Computed properties of KGaSi (P63/mmc)

The starting structure is a calculated one from the Open Quantum Materials Database.

r2SCAN: meta-GGA DFT (VASP), gave the structure
HSE06: hybrid DFT (VASP), relaxed for itself
PBEsol: plane-wave DFT (VASP), relaxed for itself

Computing times, on virtual CPUs of a shared AMD EPYC server
Method | k-points | One run
r2SCAN (VASP) | 7×7×2 | not given
r2SCAN (GPAW) | 7×7×2 | 75 s on 2 CPUs
PBEsol (VASP) | 7×7×2 | not given
r2SCAN+D3(BJ) (GPAW) | 7×7×2 | 89 s on 2 CPUs
HSE12s (VASP) | 4×4×1 | not given
HSE06 (VASP) | 5×5×2 | not given
One run is the wall time to compute the 6-atom cell from scratch, at fixed geometry with those k-points, plus any analysis of its bands, orbitals and charges, which differs between methods. Semilocal runs correct the energies, forces and stresses of HSE06 (VASP) for a coarse k-mesh, and a single run's time leaves them out.

For the thermal conductivity, force constants were fitted to randomly displaced supercells, with k-meshes of their own, for the phonons' Boltzmann equation with three-phonon, four-phonon and isotope scattering. The crystal is perfect, ordered and at its 0 K volume, and conduction and scattering by electrons are left out. With r2SCAN or PBEsol, half of about 90 measured crystals came within a fifth and nine in ten within a factor of 2, not counting the softest and most anharmonic, for which no value is given. Where no program gave Born charges under r2SCAN, PBEsol's were used, which in eleven tests changed a value by up to 4%. The HSE06 k-mesh is coarse, which can put its gap about 0.05 eV off.

data_KGaSi
_symmetry_space_group_name_H-M 'P63/mmc'
_symmetry_Int_Tables_number 194
_cell_length_a 4.15
_cell_length_b 4.15
_cell_length_c 10.867
_cell_angle_alpha 90
_cell_angle_beta 90
_cell_angle_gamma 120
loop_
_atom_site_label
_atom_site_fract_x
_atom_site_fract_y
_atom_site_fract_z
Si1 0.6667 0.3333 0.25
K1 0 0 0
Ga1 0.3333 0.6667 0.25

Property | Method and value
Band gap (eV) | r2SCAN gives 0.39, HSE06 gives 0.74, PBEsol gives 0.18
Formation energy (eV/atom) | r2SCAN gives −0.191, HSE06 gives −0.124, PBEsol gives −0.115
Volume per atom (Å³) | r2SCAN gives 27.01, HSE06 gives 27.43, PBEsol gives 26.57
Mean lattice thermal conductivity at 300 K (W/(m K)) | r2SCAN gives 8.88, PBEsol gives 7.29

In r2SCAN the gap is indirect; the valence edge is mainly Si p and Ga p; the conduction edge is mainly Ga p.

At 0 K, r2SCAN finds no imaginary vibration at the zone centre.